Computed properties of La4BiSb3 (Pm-3m)

La4BiSb3 was modelled from LaBi (Fm-3m) by replacing 75% of the Bi by Sb in an ordered pattern.

The geometry is from PBE (our DFT code, 420 eV cutoff) under symmetry constraints. Values from the machine-learned potential PET-OMat-S, r2SCAN (our DFT code) and PBEsol (VASP) follow a separate relaxation.

Computing times, on virtual CPUs of a shared Intel Xeon (Granite Rapids) server
Method | k-points | One run
PBE (our DFT code) | 5×5×5 | 57 s on 1 CPU
PBEsol (VASP) | 5×5×5 | not given
r2SCAN (our DFT code) | 5×5×5 | 38 s on 1 CPU
PET-OMat-S | n/a | under 1 s on 1 CPU
One run is the wall time to compute the 8-atom cell from scratch, at fixed geometry with those k-points, plus any analysis of its bands, orbitals and charges, which differs between methods.

The crystal is cubic (Pm-3m). Its primitive cell in fractional coordinates:
a, b, c = 6.574, 6.574, 6.574 Å; α, β, γ = 90°, 90°, 90°
La 0.5 0.5 0.5
La 0.5 0 0
La 0 0.5 0
La 0 0 0.5
Sb 0 0 0
Sb 0 0.5 0.5
Sb 0.5 0 0.5
Bi 0.5 0.5 0

At 0 K, PBE finds no imaginary vibration at the zone centre.

Property | PBE | PET-OMat-S | r2SCAN | PBEsol
Formation energy (eV/atom) | −1.221 | −1.205 | −1.478 | −1.203
Volume per atom (Å³) | 35.52 | 35.58 | 35.72 | 33.95
Bulk modulus (GPa) | 51 | 47 | 54 | 56
Shear modulus (GPa) | 28 | 25 | 31 | 30
Debye temperature from elasticity (K) | 208 | 196 | 220 | 213

It has no band gap in PBE.